CuSnZnO3 (P4mm)

CuSnZnO3 was built from MgSnZnO3 (P4mm; itself made from SnO by substitution) by replacing Mg by Ca, then replacing Ca by Cu.

VASP relaxed the cell in rev-vdW-DF2, with PBE PAW potentials (O, Cu, Zn, Sn_d), a 520 eV cutoff, Gaussian smearing of 0.1 eV.

Computing times, on virtual CPUs of a shared server
Method | k-points | One run
rev-vdW-DF2 (VASP) | 9×9×3 | 2.4 min on 12 CPUs
MS2 (VASP) | 9×9×3 | 7.1 min on 6 CPUs
One run is the wall time to compute the 12-atom cell from scratch, at fixed geometry with those k-points, plus any analysis of its bands, orbitals and charges, which differs between methods.

A machine-learned potential finds that this structure, once disturbed, distorts and gains at least 46 meV per atom. The density of states is a broadened average over interpolated bands, and can be 20% or more from the value at the Fermi level itself. The orbitals' densities at the program's own Fermi level add up to more than the rev-vdW-DF2 density of states. Two such values in three are over 10% too low, and some by half.

The crystal is tetragonal, P4mm (No. 99), with a = 3.878 Å, c = 12.043 Å. Its sites are O 2c (0, 1/2, 0.9528), 2c (0, 1/2, 0.3275), 2c (0, 1/2, 0.6864); Cu 1b (1/2, 1/2, 0.6642), 1b (1/2, 1/2, 0.9232); Zn 1b (1/2, 1/2, 0.2846), 1a (0, 0, 0.7225); Sn 1a (0, 0, 0.0498), 1a (0, 0, 0.4221).

Formation energy (eV/atom): rev-vdW-DF2 gives −1.032
Volume per atom (Å³): rev-vdW-DF2 gives 15.09
Density of states within 0.4 eV of E_F (states/eV per atom): rev-vdW-DF2 gives 0.26

It has no band gap in rev-vdW-DF2, and the states at the Fermi level are mainly O p and Cu d. Local-orbital LDA in the program SIESTA disagrees on the volume per atom, giving 13.00 Å³.